Ga2Se2Te (R3m)

The starting structure is that of Sb2Se2Te (R3m), with Sb replaced by Ga.

Method
PBE+D3(BJ): plane-wave DFT (Quantum ESPRESSO), gave the structure

Computing times, on virtual CPUs of a shared server
Method | k-points | One run
PBE+D3(BJ) (Quantum ESPRESSO) | 10×10×10 | 1.9 min on 8 CPUs
r2SCAN+D4 (VASP) | 10×10×10 | not given
One run is the wall time to compute the 5-atom cell from scratch, at fixed geometry with those k-points, plus any analysis of its bands, orbitals and charges, which differs between methods.

A machine-learned potential finds that this structure, once disturbed, distorts and gains at least 36 meV per atom. The density of states is a broadened average over interpolated bands, and can be 20% or more from the value at the Fermi level itself.

Structure
data_Ga2Se2Te
_symmetry_space_group_name_H-M 'R3m'
_symmetry_Int_Tables_number 160
_cell_length_a 3.757
_cell_length_b 3.757
_cell_length_c 28.142
_cell_angle_alpha 90
_cell_angle_beta 90
_cell_angle_gamma 120
loop_
_atom_site_label
_atom_site_fract_x
_atom_site_fract_y
_atom_site_fract_z
Ga1 0 0 0.6081
Ga2 0 0 0.3963
Se1 0 0 0.0055
Se2 0 0 0.2305
Te1 0 0 0.7887

Properties
Property | PBE+D3(BJ)
Formation energy (eV/atom) | −0.342
Volume per atom (Å³) | 22.94
Density of states at E_F (states/eV per atom) | 0.30

It has no band gap in PBE+D3(BJ), and the states at the Fermi level are mainly Te p and Se p.